Relaxed structures from a DFT study of interstitial Mn in InP (F-43m)

They can include metastable forms and reference structures, such as a clean host or a free molecule. Learned potentials proposed many of the starting structures, and made any amorphous part.

A periodic cell (In27MnP27, charge +3, atomic moments summing to 2.2 μB), relaxed in r2SCAN+rVV10:
55
Lattice="-8.8286 0 8.8286 0 8.8286 8.8286 -8.8286 8.8286 0" pbc="T T T"
In -0.057 0.076 0.049
In -2.928 2.946 0.019
In -5.896 5.901 0.132
In -2.9 0.078 2.889
In -5.883 2.962 2.956
In -8.816 5.894 2.96
In -2.96 5.876 2.956
In -5.894 8.806 2.959
P -4.418 4.405 4.421
P -7.353 7.339 4.425
P -10.285 10.299 4.444
In -5.884 0.155 5.894
In -8.821 2.96 5.892
In -2.957 2.958 5.882
In -11.644 5.899 5.88
In -5.886 5.881 5.889
In -0.158 5.894 5.895
In -8.82 8.807 5.883
In -2.957 8.807 5.896
In -5.888 11.598 5.89
P -7.354 4.404 7.356
P -4.419 7.339 7.358
P -10.286 7.363 7.382
P -13.218 10.312 7.387
P -7.383 10.257 7.386
P -10.319 13.21 7.383
In -5.894 2.958 8.819
In -8.82 5.875 8.815
In -2.958 5.891 8.818
In -11.765 8.833 8.84
In -5.881 8.807 8.821
In -8.831 11.765 8.837
P -10.302 4.428 10.302
P -13.223 7.364 10.319
P -7.387 7.365 10.283
P -16.159 10.296 10.318
P -10.298 10.291 10.302
P -4.442 10.302 10.288
P -13.222 13.209 10.286
P -7.375 13.22 10.317
P -10.301 16.156 10.305
In -5.878 5.895 11.619
In -8.849 2.95 11.751
In -8.836 8.835 11.769
In -11.767 11.762 11.771
P -10.323 7.366 13.218
P -13.22 10.259 13.223
P -7.378 10.313 13.225
P -10.288 13.217 13.228
P -13.291 16.134 13.28
P -16.078 13.315 13.355
Mn -14.703 14.76 14.729
P -13.312 13.259 16.119
P -16.155 16.131 16.139
P -10.315 10.299 16.162

A periodic cell (In27MnP27, charge +3, atomic moments summing to 3.8 μB), relaxed in r2SCAN+rVV10:
55
Lattice="-8.8286 0 8.8286 0 8.8286 8.8286 -8.8286 8.8286 0" pbc="T T T"
In -2.933 2.941 0.036
In -0.054 0.069 0.054
In -5.902 5.909 0.149
In -2.914 0.07 2.915
In -0.038 2.94 2.932
In -5.895 2.969 2.964
In -8.832 5.904 2.966
In -2.968 5.886 2.969
In -5.907 8.825 2.97
P -4.431 4.413 4.434
P -7.365 7.348 4.434
P -10.303 10.304 4.455
In -5.898 0.167 5.898
In -8.835 2.969 5.903
In -2.962 2.969 5.897
In -11.647 5.907 5.895
In -5.899 5.893 5.9
In -0.149 5.908 5.902
In -8.829 8.826 5.895
In -2.968 8.823 5.907
In -5.897 11.639 5.898
P -7.366 4.413 7.368
P -4.429 7.347 7.368
P -10.293 7.379 7.397
P -13.23 10.323 7.398
P -7.387 10.278 7.392
P -10.325 13.226 7.391
In -5.903 2.969 8.836
In -8.828 5.889 8.829
In -2.962 5.904 8.834
In -5.89 8.825 8.83
In -8.841 11.781 8.843
In -11.775 8.851 8.854
P -10.312 4.437 10.313
P -13.23 7.379 10.336
P -7.395 7.38 10.294
P -16.172 10.303 10.323
P -10.315 10.315 10.314
P -4.452 10.305 10.306
P -13.235 13.227 10.299
P -7.387 13.228 10.329
P -10.311 16.168 10.316
In -5.894 5.909 11.647
In -8.855 8.852 11.772
In -11.785 11.781 11.786
P -10.332 7.379 13.23
P -13.234 10.275 13.238
P -7.396 10.323 13.23
P -10.296 13.227 13.238
P -16.157 13.27 13.298
P -13.279 16.163 13.284
Mn -14.729 14.757 14.724
P -10.32 10.304 16.174
P -13.295 13.273 16.158
P -16.171 16.164 16.173

A periodic cell (In27MnP27, charge +1, atomic moments summing to 3.7 μB), relaxed in r2SCAN+rVV10:
55
Lattice="-8.8286 0 8.8286 0 8.8286 8.8286 -8.8286 8.8286 0" pbc="T T T"
In -0.036 0.047 0.029
In -5.899 5.898 0.104
In -2.922 0.047 2.912
In -8.827 5.89 2.948
In -5.9 8.815 2.942
In -5.882 2.944 2.952
In -2.949 5.876 2.951
P -4.419 4.41 4.423
P -7.358 7.347 4.419
P -10.29 10.31 4.425
In -5.889 0.079 5.889
In -8.825 2.944 5.895
In -2.95 2.945 5.883
In -11.666 5.896 5.878
In -5.888 5.886 5.889
In -0.092 5.896 5.897
In -8.835 8.819 5.876
In -2.938 8.813 5.901
In -5.886 11.608 5.886
P -7.354 4.41 7.358
P -4.416 7.347 7.362
P -10.287 7.363 7.379
P -13.231 10.303 7.372
P -7.378 10.257 7.383
P -10.31 13.222 7.373
In -5.892 2.945 8.826
In -11.793 2.989 8.815
In -8.824 5.876 8.828
In -2.948 5.887 8.828
In -11.77 8.831 8.834
In -5.876 8.815 8.838
In -8.829 11.767 8.832
P -10.306 4.425 10.299
P -13.226 7.363 10.315
P -7.374 7.36 10.296
P -16.177 10.308 10.314
P -10.301 10.296 10.303
P -4.428 10.313 10.288
P -13.233 13.223 10.294
P -7.37 13.222 10.316
P -10.303 16.171 10.303
In -5.878 5.897 11.687
In -8.83 2.979 11.771
In -8.833 8.832 11.771
In -11.772 11.767 11.774
P -10.309 7.36 13.229
P -13.219 10.254 13.223
P -7.371 10.303 13.235
P -10.286 13.221 13.232
P -16.11 13.254 13.327
P -13.237 16.166 13.26
Mn -14.712 14.723 14.722
P -13.333 13.282 16.093
P -10.318 10.313 16.179
P -16.181 16.168 16.192

A periodic cell (In27MnP27, charge -1, atomic moments summing to 2.2 μB), relaxed in r2SCAN+rVV10:
55
Lattice="-8.8286 0 8.8286 0 8.8286 8.8286 -8.8286 8.8286 0" pbc="T T T"
In -5.859 8.748 2.89
P -4.38 4.38 4.385
P -7.337 7.32 4.394
P -10.275 10.258 4.385
In -11.535 5.878 5.871
In -5.858 5.854 5.863
In -8.815 8.795 5.869
In -5.904 11.523 5.903
In -11.738 11.741 5.864
P -7.338 4.386 7.344
P -4.389 7.322 7.344
P -13.195 10.248 7.327
P -10.235 13.199 7.311
P -10.272 7.387 7.405
P -7.408 10.241 7.414
In -11.698 14.676 8.749
In -8.818 0.006 8.816
In -8.812 5.862 8.818
In -5.863 8.797 8.821
In -14.682 11.714 8.765
In -11.684 8.919 8.911
In -8.904 11.703 8.904
P -13.207 13.219 10.139
P -13.191 7.329 10.25
P -7.307 13.197 10.237
P -10.273 4.367 10.28
P -7.401 7.389 10.279
P -16.143 10.272 10.287
P -4.375 10.258 10.281
P -10.261 16.135 10.27
P -10.46 10.48 10.455
In -5.87 5.876 11.537
In -11.739 5.869 11.742
In -8.915 8.924 11.681
In -5.86 11.741 11.74
In -8.741 14.674 11.703
In -17.599 11.764 11.773
In -11.752 17.584 11.756
In -12.387 12.363 12.388
P -10.25 7.335 13.194
P -13.25 10.126 13.249
P -7.328 10.252 13.196
P -10.137 13.222 13.21
P -16.139 13.249 13.268
P -13.249 16.135 13.253
Mn -14.029 13.997 14.037
In -8.804 5.884 14.684
In -11.719 8.755 14.692
In -8.764 11.718 14.684
In -14.686 17.65 14.683
P -10.285 10.279 16.148
P -13.268 13.255 16.14
P -16.171 16.187 16.17
In -11.775 11.772 17.602
In -14.689 14.713 17.63

A periodic cell (In27MnP27, charge -1, atomic moments summing to 3.5 μB), relaxed in r2SCAN+rVV10:
55
Lattice="-8.8286 0 8.8286 0 8.8286 8.8286 -8.8286 8.8286 0" pbc="T T T"
In -2.856 0.027 2.851
In -8.738 5.867 2.882
In -5.873 8.756 2.91
P -4.389 4.383 4.395
P -7.347 7.327 4.408
P -10.238 10.302 4.375
In -11.502 5.884 5.802
In -5.863 5.859 5.867
In -8.84 8.788 5.87
In -2.91 8.764 5.866
In -11.75 11.738 5.862
In -8.821 14.672 5.876
In -5.983 11.472 5.971
P -7.333 4.383 7.338
P -4.399 7.327 7.349
P -13.204 10.231 7.312
P -10.259 13.19 7.323
P -10.284 7.37 7.407
P -7.475 10.193 7.487
In -2.873 5.866 8.739
In -8.793 0.007 8.787
In -8.792 5.866 8.807
In -5.863 8.78 8.843
In -14.669 11.719 8.75
In -5.877 14.678 8.822
In -11.707 8.897 8.913
In -8.94 11.712 8.945
P -13.139 13.173 10.113
P -4.375 10.305 10.238
P -10.24 16.153 10.246
P -10.276 4.389 10.266
P -13.221 7.315 10.266
P -7.381 7.359 10.303
P -16.133 10.277 10.273
P -7.319 13.194 10.266
P -10.471 10.436 10.481
In -5.773 5.859 11.507
In -8.902 8.89 11.707
In -17.58 11.796 11.734
In -11.751 5.869 11.751
In -5.86 11.739 11.754
In -12.473 12.427 12.477
P -10.263 7.314 13.223
P -7.306 10.23 13.209
P -10.122 13.196 13.162
P -13.146 16.214 13.177
P -13.292 10.143 13.284
P -16.125 13.202 13.324
Mn -14.061 14.102 14.046
In -8.75 11.724 14.668
In -14.659 17.604 14.666
P -10.274 10.283 16.129
P -13.329 13.23 16.1
P -16.157 16.16 16.155
In -11.754 11.802 17.562

A periodic cell (In27MnP27, charge -3), relaxed in r2SCAN+rVV10:
55
Lattice="-8.8286 0 8.8286 0 8.8286 8.8286 -8.8286 8.8286 0" pbc="T T T"
In -0.279 0.241 0.26
P -4.396 4.396 4.397
P -7.354 7.353 4.384
P -10.3 10.326 4.36
In -8.852 8.869 5.842
In -5.874 5.878 5.863
In -11.725 11.76 5.874
In -5.983 0.042 6.012
In -8.814 14.808 6.078
P -7.333 4.362 7.334
P -10.224 7.281 7.287
P -4.392 7.352 7.345
P -13.185 10.261 7.324
P -7.312 10.266 7.306
P -10.287 13.229 7.375
In -11.761 8.698 8.742
In -8.831 5.832 8.845
In -5.853 8.865 8.845
In -14.722 11.658 8.789
In -8.779 11.728 8.778
In -11.721 14.733 8.825
In -6.064 14.789 8.824
P -13.1 13.07 10.133
P -7.27 7.276 10.242
P -10.197 10.127 10.208
P -10.288 4.342 10.286
P -13.242 7.277 10.262
P -4.368 10.328 10.288
P -7.378 13.224 10.296
P -16.229 10.433 10.443
P -10.502 16.236 10.489
In -14.548 14.567 11.566
In -11.722 5.85 11.729
In -14.718 8.795 11.672
In -11.657 11.629 11.654
In -5.875 11.755 11.73
In -8.837 14.738 11.707
In -8.732 8.699 11.769
In -17.509 12.106 12.084
In -12.132 17.61 12.118
P -13.12 10.147 13.106
P -10.133 13.071 13.096
P -10.254 7.279 13.249
P -7.305 10.249 13.203
P -15.784 13.6 13.536
P -13.508 15.806 13.534
In -14.594 11.615 14.588
In -11.545 14.558 14.577
In -11.69 8.797 14.703
In -8.785 11.659 14.715
Mn -15.044 15.102 15.052
P -13.533 13.593 15.787
P -10.451 10.435 16.212
P -16.407 16.484 16.437
In -12.08 12.102 17.503

A periodic cell (In27MnP27, charge -3, atomic moments summing to 2.4 μB), relaxed in r2SCAN+rVV10:
55
Lattice="-8.8286 0 8.8286 0 8.8286 8.8286 -8.8286 8.8286 0" pbc="T T T"
In -2.883 0.099 2.864
In -8.751 5.961 2.93
P -4.394 4.422 4.389
P -7.308 7.441 4.389
P -10.239 10.353 4.383
In -11.574 5.95 5.821
In -2.907 2.971 5.876
In -5.865 5.932 5.852
In -8.817 8.848 5.876
In -8.739 14.613 5.884
In -6.875 12.37 6.869
P -7.337 4.439 7.324
P -4.397 7.44 7.294
P -13.193 10.271 7.316
P -10.238 7.394 7.396
P -10.291 13.22 7.388
P -7.609 10.098 7.659
In -5.894 14.48 8.601
In -8.74 0.019 8.749
In -2.91 5.963 8.719
In -5.834 2.954 8.751
In -8.76 5.919 8.868
In -11.795 8.791 8.87
In -5.864 8.79 8.887
In -9.026 11.723 9.065
P -13.134 13.251 10.124
P -13.332 7.246 10.187
P -16.119 10.301 10.238
P -4.381 10.387 10.221
P -10.246 16.234 10.238
P -10.296 4.417 10.259
P -7.399 13.249 10.326
P -7.236 7.275 10.413
P -10.465 10.235 10.502
In -8.761 2.964 11.69
In -11.772 5.921 11.712
In -14.602 8.858 11.719
In -5.893 11.802 11.735
In -8.816 8.758 11.788
In -14.476 14.587 11.798
In -11.907 11.865 11.903
P -16.121 13.195 13.128
P -7.317 10.275 13.203
P -10.189 13.287 13.159
P -13.104 16.244 13.189
P -10.274 7.284 13.27
P -13.385 10.325 13.355
Mn -13.949 12.493 13.805
In -11.74 8.9 14.607
In -8.787 11.795 14.646
In -14.651 17.645 14.655
P -13.032 13.196 15.867
P -10.233 10.296 16.12
P -16.128 16.2 16.118
In -11.725 11.837 17.504

A periodic cell (In27MnP27, charge -3, atomic moments summing to 3.4 μB), relaxed in r2SCAN+rVV10:
55
Lattice="-8.8286 0 8.8286 0 8.8286 8.8286 -8.8286 8.8286 0" pbc="T T T"
In -2.867 0.097 2.84
In -5.875 2.967 2.916
In -8.743 5.964 2.921
P -4.385 4.431 4.389
P -7.306 7.445 4.386
P -10.235 10.329 4.373
In -8.779 2.967 5.822
In -11.553 5.957 5.831
In -14.622 8.815 5.81
In -2.901 2.961 5.861
In -5.858 5.948 5.856
In -8.821 8.839 5.878
In -6.916 12.283 6.985
P -7.333 4.452 7.321
P -4.395 7.456 7.298
P -13.186 10.27 7.315
P -10.225 13.197 7.347
P -10.226 7.387 7.422
P -7.622 9.994 7.732
In -5.832 2.96 8.739
In -2.869 5.956 8.653
In -8.73 5.933 8.899
In -11.774 8.806 8.872
In -5.851 8.717 8.968
In -9.039 11.68 9.099
P -13.09 13.249 10.052
P -10.308 4.426 10.243
P -13.335 7.267 10.183
P -16.131 10.306 10.216
P -4.372 10.384 10.212
P -10.23 16.222 10.208
P -7.381 13.244 10.317
P -7.186 7.181 10.513
P -10.473 10.231 10.546
In -8.798 2.959 11.666
In -11.779 5.925 11.695
In -14.607 8.886 11.722
In -8.778 8.746 11.77
In -11.952 11.938 11.924
In -14.349 14.472 11.892
P -10.313 7.33 13.235
P -7.307 10.274 13.207
P -16.191 13.129 13.185
P -10.175 13.29 13.163
P -13.056 16.27 13.19
P -13.427 10.424 13.326
Mn -14.064 12.562 13.85
In -11.81 8.949 14.565
In -17.609 14.663 14.624
P -13.082 13.244 15.861
P -10.261 10.305 16.094
P -16.143 16.192 16.074
In -14.725 14.532 17.424
In -8.75 8.855 17.54
In -11.742 11.864 17.476

A periodic cell (In27MnP27, charge +5), relaxed in r2SCAN+rVV10:
55
Lattice="-8.8286 0 8.8286 0 8.8286 8.8286 -8.8286 8.8286 0" pbc="T T T"
In -0.057 0.095 0.051
In -5.915 5.919 0.243
In -2.831 0.118 2.832
In -5.855 2.931 2.973
In -2.951 5.848 2.957
In -8.795 5.888 2.96
In -5.894 8.807 2.965
P -4.409 4.396 4.419
P -7.336 7.325 4.418
P -10.262 10.302 4.451
In -11.521 5.918 5.838
In -5.868 0.111 5.868
In -8.775 2.93 5.881
In -2.963 2.934 5.865
In -5.873 5.868 5.878
In -0.222 5.91 5.902
In -8.791 8.801 5.862
In -2.954 8.806 5.893
In -5.892 11.56 5.88
P -7.331 4.391 7.336
P -4.407 7.325 7.338
P -10.251 7.369 7.392
P -13.202 10.269 7.367
P -7.375 10.251 7.389
P -10.319 13.176 7.38
In -11.725 2.938 8.842
In -5.878 2.93 8.779
In -8.791 5.845 8.793
In -2.953 5.889 8.797
In -11.742 8.833 8.839
In -5.849 8.799 8.797
In -8.827 11.748 8.834
P -10.292 4.447 10.284
P -13.189 7.374 10.335
P -7.386 7.371 10.251
P -16.126 10.296 10.302
P -10.294 10.294 10.292
P -4.442 10.303 10.269
P -13.201 13.176 10.255
P -7.373 13.17 10.335
P -10.279 16.126 10.286
In -5.849 5.909 11.527
In -8.861 2.926 11.702
In -8.837 8.836 11.734
In -11.757 11.748 11.756
P -10.322 7.375 13.192
P -13.206 10.262 13.214
P -7.364 10.267 13.204
P -10.253 13.172 13.204
P -13.343 15.964 13.347
P -16.018 13.369 13.393
Mn -14.708 14.659 14.72
P -13.393 13.386 16.026
P -10.3 10.3 16.127
P -16.069 15.98 16.081

A periodic cell (In27MnP27, charge +5, atomic moments summing to 3.8 μB), relaxed in r2SCAN+rVV10:
55
Lattice="-8.8286 0 8.8286 0 8.8286 8.8286 -8.8286 8.8286 0" pbc="T T T"
In -0.051 0.052 0.045
In -2.913 2.931 0.03
In -5.881 5.89 0.156
In -2.897 0.053 2.892
In -0.04 2.919 2.902
In -5.878 2.958 2.962
In -8.809 5.895 2.96
In -2.96 5.883 2.963
In -5.89 8.825 2.961
P -4.415 4.397 4.428
P -7.348 7.335 4.423
P -10.292 10.287 4.448
In -5.886 0.143 5.885
In -8.81 2.955 5.891
In -2.954 2.953 5.887
In -11.613 5.888 5.888
In -5.88 5.895 5.891
In -0.162 5.89 5.879
In -8.808 8.826 5.883
In -2.957 8.829 5.894
In -5.883 11.637 5.885
P -7.346 4.397 7.353
P -4.412 7.338 7.358
P -10.273 7.364 7.381
P -13.213 10.293 7.387
P -7.371 10.268 7.378
P -10.316 13.206 7.384
In -5.888 2.952 8.814
In -8.809 5.881 8.811
In -2.955 5.895 8.818
In -11.755 8.837 8.843
In -5.875 8.828 8.815
In -8.827 11.776 8.835
P -10.3 4.435 10.301
P -13.216 7.365 10.326
P -7.382 7.37 10.275
P -16.154 10.286 10.306
P -10.3 10.292 10.299
P -4.439 10.294 10.297
P -13.219 13.204 10.283
P -7.373 13.204 10.323
P -10.295 16.144 10.306
In -5.893 5.89 11.609
In -8.842 8.845 11.757
In -11.765 11.777 11.77
P -10.323 7.371 13.218
P -13.221 10.267 13.224
P -7.38 10.297 13.217
P -10.274 13.204 13.223
P -16.135 13.271 13.296
P -13.275 16.115 13.283
Mn -14.723 14.75 14.707
P -13.29 13.272 16.135
P -10.303 10.293 16.159
P -16.148 16.116 16.155

A periodic cell (In27MnP27, charge -2, atomic moments summing to 2.7 μB), relaxed in r2SCAN+rVV10:
55
Lattice="-8.8286 0 8.8286 0 8.8286 8.8286 -8.8286 8.8286 0" pbc="T T T"
In -8.723 5.849 2.872
In -5.867 8.738 2.9
P -4.392 4.392 4.396
P -7.347 7.323 4.403
P -10.277 10.263 4.383
In -11.524 5.828 5.812
In -5.868 5.863 5.877
In -2.907 8.75 5.872
In -8.824 8.801 5.877
In -5.868 11.523 5.87
In -11.747 11.741 5.864
P -13.212 10.252 7.321
P -10.241 13.21 7.297
P -7.346 4.387 7.351
P -4.396 7.325 7.361
P -10.282 7.363 7.381
P -7.395 10.245 7.403
In -11.695 14.678 8.739
In -8.829 0.023 8.822
In -14.69 5.891 8.806
In -8.815 5.871 8.823
In -5.871 8.801 8.836
In -14.681 11.723 8.767
In -11.693 8.901 8.886
In -8.884 11.716 8.883
P -13.144 13.172 10.107
P -7.293 13.206 10.242
P -10.274 4.363 10.281
P -13.2 7.33 10.257
P -7.375 7.363 10.295
P -16.144 10.282 10.298
P -4.37 10.261 10.286
P -10.26 16.141 10.273
P -10.427 10.452 10.419
In -5.808 5.819 11.528
In -11.742 5.868 11.743
In -8.895 8.905 11.69
In -5.86 11.74 11.749
In -17.583 11.789 11.798
In -11.767 17.569 11.775
In -12.466 12.423 12.471
P -10.105 13.186 13.148
P -10.265 7.336 13.204
P -13.236 10.086 13.228
P -7.327 10.258 13.21
P -16.141 13.275 13.296
P -13.267 16.147 13.273
Mn -14.017 14 14.026
In -8.811 5.889 14.681
In -8.769 11.73 14.682
In -14.693 17.646 14.684
P -10.3 10.292 16.146
P -13.295 13.287 16.142
P -16.186 16.196 16.18
In -11.803 11.799 17.587

A periodic cell (In27MnP27, atomic moments summing to 3.1 μB), relaxed in r2SCAN+rVV10:
55
Lattice="-8.8286 0 8.8286 0 8.8286 8.8286 -8.8286 8.8286 0" pbc="T T T"
In -2.927 0.104 2.924
In -5.897 2.947 2.948
In -8.84 5.911 2.934
In -2.947 5.881 2.943
In -5.895 8.809 2.926
P -4.418 4.409 4.42
P -7.359 7.354 4.419
P -10.266 10.344 4.433
In -11.719 5.893 5.837
In -5.885 0.025 5.89
In -8.825 2.947 5.881
In -2.949 2.948 5.897
In -5.888 5.886 5.889
In -8.848 8.813 5.882
In -2.923 8.802 5.894
In -5.891 11.571 5.887
In -8.885 14.704 5.946
P -7.355 4.41 7.361
P -10.307 7.339 7.361
P -4.412 7.348 7.364
P -7.385 10.236 7.398
P -13.238 10.293 7.368
P -10.318 13.227 7.397
In -8.848 0.1 8.843
In -8.828 5.883 8.835
In -11.776 8.815 8.829
In -14.705 11.778 8.83
In -8.832 11.76 8.839
In -11.761 14.736 8.848
In -5.88 8.8 8.857
In -5.944 14.719 8.876
P -10.31 4.416 10.294
P -13.248 7.336 10.291
P -7.348 7.324 10.323
P -16.17 10.338 10.333
P -10.296 10.271 10.309
P -4.434 10.341 10.268
P -13.209 13.228 10.294
P -7.386 13.234 10.317
P -10.298 16.228 10.303
In -14.649 14.706 11.739
In -8.8 3.022 11.797
In -8.821 8.806 11.781
In -11.765 11.76 11.776
P -10.289 7.329 13.249
P -13.212 10.236 13.218
P -7.362 10.291 13.242
P -10.284 13.235 13.22
P -13.206 16.219 13.22
P -16.094 13.25 13.352
Mn -14.73 14.614 14.698
P -13.359 13.279 16.067
P -10.337 10.34 16.169
P -16.221 16.21 16.213
In -11.825 11.851 17.609

A periodic cell (In27MnP27, charge +2, atomic moments summing to 4.4 μB), relaxed in r2SCAN+rVV10:
55
Lattice="-8.8286 0 8.8286 0 8.8286 8.8286 -8.8286 8.8286 0" pbc="T T T"
In -0.039 0.047 0.038
In -2.916 2.919 0.031
In -5.891 5.891 0.137
In -2.908 0.048 2.908
In -0.031 2.918 2.914
In -5.882 2.955 2.956
In -8.822 5.891 2.955
In -2.959 5.874 2.959
In -5.897 8.813 2.958
P -4.419 4.409 4.424
P -7.355 7.343 4.422
P -10.295 10.298 4.443
In -5.887 0.141 5.888
In -8.821 2.954 5.892
In -2.953 2.954 5.885
In -11.639 5.891 5.886
In -5.889 5.881 5.889
In -0.136 5.891 5.889
In -8.818 8.814 5.882
In -2.957 8.813 5.896
In -5.888 11.634 5.887
P -7.354 4.408 7.357
P -4.418 7.343 7.357
P -10.282 7.373 7.385
P -13.219 10.314 7.385
P -7.376 10.273 7.38
P -10.317 13.22 7.38
In -5.891 2.955 8.822
In -8.817 5.876 8.818
In -2.952 5.892 8.823
In -11.765 8.836 8.841
In -5.879 8.813 8.818
In -8.832 11.766 8.834
P -10.301 4.434 10.302
P -13.221 7.373 10.325
P -7.382 7.374 10.284
P -16.161 10.297 10.308
P -10.302 10.303 10.303
P -4.44 10.298 10.298
P -13.224 13.221 10.288
P -7.377 13.219 10.321
P -10.3 16.163 10.304
In -5.885 5.892 11.64
In -8.841 8.837 11.764
In -11.772 11.766 11.772
P -10.322 7.373 13.221
P -13.225 10.272 13.228
P -7.382 10.314 13.221
P -10.285 13.219 13.227
P -16.157 13.262 13.277
P -13.262 16.161 13.267
Mn -14.716 14.733 14.716
P -10.306 10.297 16.163
P -13.275 13.263 16.159
P -16.166 16.161 16.169

A periodic cell (In27MnP27, charge +4, atomic moments summing to 1.4 μB), relaxed in r2SCAN+rVV10:
55
Lattice="-8.8286 0 8.8286 0 8.8286 8.8286 -8.8286 8.8286 0" pbc="T T T"
In -2.921 2.947 0.028
In -0.074 0.099 0.077
In -5.879 5.891 0.209
In -2.876 0.101 2.852
In -0.042 2.93 2.895
In -5.886 2.961 2.975
In -8.812 5.889 2.974
In -2.962 5.878 2.98
In -5.889 8.804 2.98
P -4.427 4.412 4.429
P -7.355 7.34 4.427
P -10.292 10.301 4.463
In -5.895 0.161 5.884
In -8.805 2.965 5.896
In -2.973 2.962 5.885
In -11.602 5.9 5.883
In -5.886 5.893 5.891
In -0.167 5.89 5.882
In -8.816 8.803 5.882
In -2.95 8.802 5.899
In -5.877 11.583 5.894
P -7.346 4.414 7.351
P -4.414 7.342 7.354
P -10.287 7.377 7.392
P -13.218 10.296 7.389
P -7.387 10.265 7.384
P -10.311 13.205 7.383
In -5.892 2.962 8.806
In -8.811 5.88 8.804
In -2.961 5.887 8.806
In -5.88 8.806 8.802
In -8.832 11.761 8.837
In -11.763 8.837 8.852
P -10.304 4.462 10.301
P -13.205 7.378 10.341
P -7.396 7.384 10.269
P -16.129 10.296 10.32
P -10.303 10.303 10.299
P -4.469 10.309 10.284
P -13.212 13.204 10.281
P -7.387 13.203 10.329
P -10.297 16.132 10.304
In -5.901 5.889 11.569
In -8.849 8.842 11.752
In -11.77 11.758 11.771
P -10.31 7.377 13.216
P -13.207 10.261 13.228
P -7.393 10.301 13.217
P -10.288 13.204 13.223
P -13.34 16.063 13.32
P -16.059 13.314 13.355
Mn -14.73 14.756 14.711
P -10.31 10.308 16.146
P -13.36 13.336 16.082
P -16.096 16.064 16.132

A periodic cell (In27MnP27, charge +4, atomic moments summing to 4.4 μB), relaxed in r2SCAN+rVV10:
55
Lattice="-8.8286 0 8.8286 0 8.8286 8.8286 -8.8286 8.8286 0" pbc="T T T"
In -0.042 0.051 0.042
In -2.92 2.929 0.026
In -5.892 5.897 0.137
In -2.904 0.052 2.905
In -0.027 2.927 2.92
In -5.885 2.961 2.954
In -8.821 5.898 2.955
In -2.957 5.884 2.958
In -5.895 8.825 2.957
P -4.419 4.398 4.424
P -7.355 7.335 4.423
P -10.297 10.291 4.443
In -5.888 0.148 5.887
In -8.822 2.961 5.889
In -2.952 2.96 5.89
In -11.637 5.898 5.883
In -5.886 5.894 5.891
In -0.138 5.898 5.892
In -8.821 8.826 5.883
In -2.954 8.826 5.895
In -5.886 11.642 5.888
P -7.354 4.398 7.356
P -4.417 7.336 7.359
P -10.282 7.363 7.385
P -13.221 10.306 7.385
P -7.375 10.264 7.379
P -10.317 13.212 7.381
In -5.89 2.96 8.824
In -8.819 5.884 8.82
In -2.951 5.897 8.824
In -11.767 8.845 8.84
In -5.879 8.827 8.822
In -8.831 11.777 8.833
P -10.301 4.423 10.304
P -13.221 7.362 10.324
P -7.382 7.364 10.282
P -16.162 10.289 10.308
P -10.303 10.294 10.301
P -4.438 10.292 10.299
P -13.224 13.212 10.286
P -7.378 13.211 10.321
P -10.3 16.153 10.305
In -5.883 5.899 11.638
In -8.841 8.848 11.762
In -11.772 11.778 11.772
P -10.321 7.365 13.221
P -13.225 10.263 13.227
P -7.384 10.307 13.219
P -10.285 13.211 13.225
P -16.153 13.255 13.281
P -13.267 16.149 13.272
Mn -14.719 14.741 14.712
P -10.304 10.29 16.164
P -13.278 13.257 16.154
P -16.161 16.149 16.164

A periodic cell (In27MnP27, atomic moments summing to 3 μB), relaxed in r2SCAN+rVV10:
55
Lattice="-8.8286 0 8.8286 0 8.8286 8.8286 -8.8286 8.8286 0" pbc="T T T"
In -2.954 5.843 2.933
In -5.89 8.771 2.892
In -2.934 0.044 2.976
P -7.329 7.218 4.311
P -4.399 4.355 4.415
P -10.187 10.288 4.468
In -8.851 8.537 5.797
In -5.871 5.842 5.871
In -2.967 8.819 5.866
Mn -8.903 11.475 5.949
In -11.78 11.769 5.961
P -7.446 10.189 7.176
P -7.371 4.392 7.335
P -10.357 7.255 7.344
P -4.479 7.388 7.334
P -13.261 10.291 7.371
P -10.363 13.347 7.397
In -5.893 2.952 8.82
In -8.836 5.858 8.818
In -11.796 8.784 8.793
In -0.009 8.829 8.822
In -5.942 8.886 8.812
In -8.936 11.707 8.765
In -2.95 11.744 8.822
In -5.921 14.643 8.795
In -3.021 5.993 8.874
P -7.396 13.134 10.224
P -10.304 4.381 10.29
P -13.255 7.279 10.257
P -7.397 7.367 10.272
P -16.164 10.278 10.276
P -10.357 10.263 10.276
P -4.421 10.283 10.298
P -13.284 13.267 10.308
P -10.298 16.215 10.334
In -8.777 2.939 11.711
In -11.805 11.759 11.727
In -8.854 14.619 11.687
In -5.911 5.954 11.778
In -8.865 8.83 11.752
In -5.898 11.757 11.759
P -10.333 7.347 13.214
P -13.249 10.251 13.173
P -7.375 10.279 13.227
P -10.325 13.2 13.211
P -16.208 13.254 13.254
P -13.233 16.203 13.261
In -14.697 11.708 14.633
In -8.867 5.946 14.727
In -5.901 8.839 14.715
In -8.847 11.753 14.694
In -11.825 14.638 14.687
P -10.313 10.274 16.168
P -13.28 13.161 16.159
P -16.182 16.182 16.193
